Relaxed structures: VPt3

In VPt3, a fraction x of the V atoms was replaced by Ta. Every composition used one cell of 8 atoms with 2 of these sites, and the atoms and the lattice relaxed.

VPt3 (Fmmm), spin-polarized, relaxed in r2SCAN (our DFT code):
{"group": "Fmmm", "cell": {"a": 5.459, "b": 5.461, "c": 7.905}, "sites": [["Pt", "4b", 0, 0, 0.5], ["Pt", "8f", 0.25, 0.25, 0.25], ["V", "4a", 0, 0, 0]]}

VPt3 (Fmmm), spin-polarized, relaxed in PBEsol (our DFT code):
{"group": "Fmmm", "cell": {"a": 5.433, "b": 5.435, "c": 7.807}, "sites": [["Pt", "4b", 0, 0, 0.5], ["Pt", "8f", 0.25, 0.25, 0.25], ["V", "4a", 0, 0, 0]]}

VPt3 (started in Fmmm), spin-polarized, relaxed in TM (VASP):
{"group": "I4/mmm", "cell": {"a": 3.842, "c": 7.845}, "sites": [["Pt", "2b", 0, 0, 0.5], ["Pt", "4d", 0, 0.5, 0.25], ["V", "2a", 0, 0, 0]]}

VPt3 (Fmmm), spin-polarized, relaxed in HSE06 (our DFT code):
{"group": "Fmmm", "cell": {"a": 5.489, "b": 5.493, "c": 7.889}, "sites": [["Pt", "4b", 0, 0, 0.5], ["Pt", "8f", 0.25, 0.25, 0.25], ["V", "4a", 0, 0, 0]]}

TaVPt6 (Cmmm), spin-polarized, relaxed in PBEsol (our DFT code):
{"group": "Cmmm", "cell": {"a": 5.494, "b": 7.91, "c": 5.495}, "sites": [["Pt", "2b", 0, 0.5, 0], ["Pt", "2d", 0, 0, 0.5], ["Pt", "8m", 0.25, 0.25, 0.253], ["Ta", "2a", 0, 0, 0], ["V", "2c", 0, 0.5, 0.5]]}

TaVPt6 (Cmmm), spin-polarized, relaxed in TM (VASP):
{"group": "Cmmm", "cell": {"a": 5.496, "b": 7.93, "c": 5.501}, "sites": [["Pt", "2b", 0, 0.5, 0], ["Pt", "2d", 0, 0, 0.5], ["Pt", "8m", 0.25, 0.25, 0.2528], ["Ta", "2a", 0, 0, 0], ["V", "2c", 0, 0.5, 0.5]]}

TaVPt6 (Cmmm), spin-polarized, relaxed in HSE06 (our DFT code):
{"group": "Cmmm", "cell": {"a": 5.507, "b": 7.995, "c": 5.501}, "sites": [["Pt", "2b", 0, 0.5, 0], ["Pt", "2d", 0, 0, 0.5], ["Pt", "8m", 0.25, 0.25, 0.251], ["Ta", "2a", 0, 0, 0], ["V", "2c", 0, 0.5, 0.5]]}

TaPt3 (Fmmm), relaxed in r2SCAN (our DFT code):
{"group": "Fmmm", "cell": {"a": 5.566, "b": 5.571, "c": 8.041}, "sites": [["Pt", "4b", 0, 0, 0.5], ["Pt", "8f", 0.25, 0.25, 0.25], ["Ta", "4a", 0, 0, 0]]}

TaPt3 (Fmmm), relaxed in PBEsol (our DFT code):
{"group": "Fmmm", "cell": {"a": 5.541, "b": 5.545, "c": 8.004}, "sites": [["Pt", "4b", 0, 0, 0.5], ["Pt", "8f", 0.25, 0.25, 0.25], ["Ta", "4a", 0, 0, 0]]}

TaPt3 (Fmmm), relaxed in HSE06 (our DFT code):
{"group": "Fmmm", "cell": {"a": 5.549, "b": 5.554, "c": 8.03}, "sites": [["Pt", "4b", 0, 0, 0.5], ["Pt", "8f", 0.25, 0.25, 0.25], ["Ta", "4a", 0, 0, 0]]}
